Relaxed structures: Zr2Ni3CuGa2

In Zr2Ni3CuGa2, one Ga atom in 8 (next to 3 Cu and 3 Ni) was replaced by Sn or Pb. All runs used one cell of 32 atoms, in which the atoms and the lattice relaxed.

Sn substituting for Ga (next to 3 Cu and 3 Ni) in Zr2Ni3CuGa2 (P3m1), 1 in 8, relaxed in r2SCAN:
{"group": "P3m1", "cell": {"a": 8.241, "c": 8.038}, "sites": [["Cu", "1c", "2/3", "1/3", 0.8269], ["Cu", "3d", 0.1722, 0.3443, 0.8322], ["Ga", "1a", 0, 0, 0.2438], ["Ga", "3d", 0.5, 0.0001, 0.725], ["Ga", "3d", 0.5003, 0.0007, 0.2436], ["Ni", "1b", "1/3", "2/3", 0.3283], ["Ni", "1b", "1/3", "2/3", 0.6641], ["Ni", "1c", "2/3", "1/3", 0.1528], ["Ni", "3d", 0.1667, 0.3335, 0.1559], ["Ni", "3d", 0.3328, 0.1664, 0.325], ["Ni", "3d", 0.3432, 0.1716, 0.6574], ["Sn", "1a", 0, 0, 0.7337], ["Zr", "1b", "1/3", "2/3", 0.0056], ["Zr", "1c", "2/3", "1/3", 0.4856], ["Zr", "3d", 0.1683, 0.3366, 0.4861], ["Zr", "3d", 0.3348, 0.1674, 0.0015]]}

Sn substituting for Ga (next to 3 Cu and 3 Ni) in Zr2Ni3CuGa2 (P3m1), 1 in 8, relaxed in PBEsol:
{"group": "P3m1", "cell": {"a": 8.213, "c": 7.956}, "sites": [["Cu", "1c", "2/3", "1/3", 0.8274], ["Cu", "3d", 0.1611, 0.3223, 0.8329], ["Ga", "1b", "1/3", "2/3", 0.2433], ["Ga", "3d", 0.3334, 0.1667, 0.7264], ["Ga", "3d", 0.3339, 0.167, 0.2433], ["Ni", "1a", 0, 0, 0.329], ["Ni", "1a", 0, 0, 0.6626], ["Ni", "1c", "2/3", "1/3", 0.1527], ["Ni", "3d", 0.0005, 0.5002, 0.3254], ["Ni", "3d", 0.1666, 0.3333, 0.156], ["Ni", "3d", 0.5049, 0.0098, 0.656], ["Sn", "1b", "1/3", "2/3", 0.7344], ["Zr", "1a", 0, 0, 0.0047], ["Zr", "1c", "2/3", "1/3", 0.4856], ["Zr", "3d", 0.165, 0.3301, 0.4867], ["Zr", "3d", 0.5008, 0.0016, 0.0003]]}

Pb substituting for Ga (next to 3 Cu and 3 Ni) in Zr2Ni3CuGa2 (P3m1), 1 in 8, relaxed in r2SCAN:
{"group": "P3m1", "cell": {"a": 8.264, "c": 8.04}, "sites": [["Cu", "1c", "2/3", "1/3", 0.173], ["Cu", "3d", 0.1589, 0.3178, 0.166], ["Ga", "1b", "1/3", "2/3", 0.756], ["Ga", "3d", 0.3332, 0.1666, 0.2751], ["Ga", "3d", 0.3342, 0.1671, 0.7564], ["Ni", "1a", 0, 0, 0.3361], ["Ni", "1a", 0, 0, 0.6712], ["Ni", "1c", "2/3", "1/3", 0.8474], ["Ni", "3d", 0.0009, 0.5005, 0.6753], ["Ni", "3d", 0.1667, 0.3334, 0.8439], ["Ni", "3d", 0.5075, 0.0149, 0.3447], ["Pb", "1b", "1/3", "2/3", 0.2661], ["Zr", "1a", 0, 0, 0.9927], ["Zr", "1c", "2/3", "1/3", 0.5148], ["Zr", "3d", 0.1641, 0.3282, 0.5145], ["Zr", "3d", 0.5014, 0.0029, 0.998]]}

Pb substituting for Ga (next to 3 Cu and 3 Ni) in Zr2Ni3CuGa2 (P3m1), 1 in 8, relaxed in PBEsol:
{"group": "P3m1", "cell": {"a": 8.236, "c": 7.957}, "sites": [["Cu", "1b", "1/3", "2/3", 0.8273], ["Cu", "3d", 0.3489, 0.1745, 0.8347], ["Ga", "1a", 0, 0, 0.2434], ["Ga", "3d", 0.0007, 0.5004, 0.2432], ["Ga", "3d", 0.5001, 0.0001, 0.7264], ["Ni", "1b", "1/3", "2/3", 0.1524], ["Ni", "1c", "2/3", "1/3", 0.3296], ["Ni", "1c", "2/3", "1/3", 0.6627], ["Ni", "3d", 0.1663, 0.3325, 0.3251], ["Ni", "3d", 0.1741, 0.3481, 0.6539], ["Ni", "3d", 0.3332, 0.1666, 0.1563], ["Pb", "1a", 0, 0, 0.7346], ["Zr", "1b", "1/3", "2/3", 0.485], ["Zr", "1c", "2/3", "1/3", 0.0066], ["Zr", "3d", 0.1682, 0.3363, 0.0007], ["Zr", "3d", 0.3383, 0.1692, 0.4862]]}
